Relaxed structures: InAlP2

Films of InAlP2 with (11-20) faces were cut to different thicknesses. Each has the bulk's composition, and bare surfaces. Indices refer to the conventional cell of the ordered crystal (R3m). On the cubic axes of the simpler crystal in which Al and In aren't told apart, (11-20) is of the type {110}. The in-plane lattice was held at the bulk's, and all atoms relaxed.

The (11-20) surface of InAlP2 (R3m), 10.0 Å film, relaxed in PBEsol (Quantum ESPRESSO):
20
Lattice="6.9526 0.0018 0 -2.3135 6.5472 0 0 0 21.0182" pbc="T T F"
P 3.543 2.578 6.155
P -1.289 5.681 6.444
In 3.257 0.199 6.839
Al 5.521 3.429 7.047
In 2.416 3.203 8.375
P 2.517 5.711 8.47
Al -2.199 6.456 8.486
P 0.013 2.325 8.551
P 3.629 2.462 10.509
Al -1.068 3.211 10.509
P -1.182 5.63 10.509
In 1.235 6.479 10.509
P 0.013 2.325 12.467
P 2.517 5.711 12.548
Al -2.199 6.456 12.532
In 2.416 3.203 12.643
Al 5.521 3.429 13.972
In 3.257 0.199 14.179
P -1.289 5.681 14.574
P 3.543 2.578 14.863
